Crystal record: LuZr4In (Cmmm)

LuZr4In was derived from ScZr4In (Cmmm) by replacing Sc by Lu.

Method
Structure relaxed by r2SCAN in a DFT program. Relaxed separately: the hybrid HSE06, PBEsol and the hybrid HSE12s+SOC.

Computing times, on virtual CPUs of a shared AMD EPYC server
Method | k-points | One run
r2SCAN | 10×10×9 | 1.9 min on 1 CPU
PBEsol | 10×10×9 | 1.9 min on 1 CPU
r2SCAN+SOC | 10×10×9 | 1.8 min on 2 CPUs
HSE12s+SOC | 8×8×7 | 3.2 min on 16 CPUs
HSE06 | 8×8×7 | 43 s on 8 CPUs
One run is the wall time to compute the 6-atom cell from scratch, at fixed geometry with those k-points, plus any analysis of its bands, orbitals and charges, which differs between methods.

HSE06 tends to make a metal's bands too wide and its moments too large, so a GGA is often nearer to measurement. HSE12s+SOC tends to make a metal's bands too wide and its moments too large, so a GGA is often nearer to measurement. HSE12s is a refit of the screened hybrid HSE06, with more exact exchange of half the range. The density of states is a broadened average over interpolated bands, and can be 20% or more from the value at the Fermi level itself.

Structure
The crystal is orthorhombic (Cmmm). Its primitive cell in extended XYZ format, in Å:
6
Lattice="2.2606 -7.2897 0 2.2606 7.2897 0 0 0 4.3274" pbc="T T T"
Lu 0 0 0
Zr 2.261 -2.465 0
Zr 2.261 2.465 0
Zr 2.261 -4.73 2.164
Zr 2.261 4.73 2.164
In 2.261 0 2.164

Stability
At 0 K, PBEsol finds no imaginary vibration at the zone centre.

Properties
Property | Method and value
Formation energy (eV/atom) | r2SCAN gives −0.173, HSE06 gives −0.158, PBEsol gives −0.156
Volume per atom (Å³) | r2SCAN gives 23.77, HSE06 gives 24.19, PBEsol gives 22.69, HSE12s+SOC gives 24.30
Bulk modulus (GPa) | PBEsol gives 83
Density of states at E_F (states/eV per atom) | r2SCAN gives 1.00, HSE06 gives 0.63, PBEsol gives 1.16, HSE12s+SOC gives 0.71
Shear modulus (GPa) | PBEsol gives 30
Debye temperature from elasticity (K) | PBEsol gives 227
Highest phonon at Γ (cm⁻¹) | HSE06 gives 206, PBEsol gives 190

It has no band gap in r2SCAN, and the states at the Fermi level are mainly Zr d. It has none in HSE12s+SOC or HSE06 either.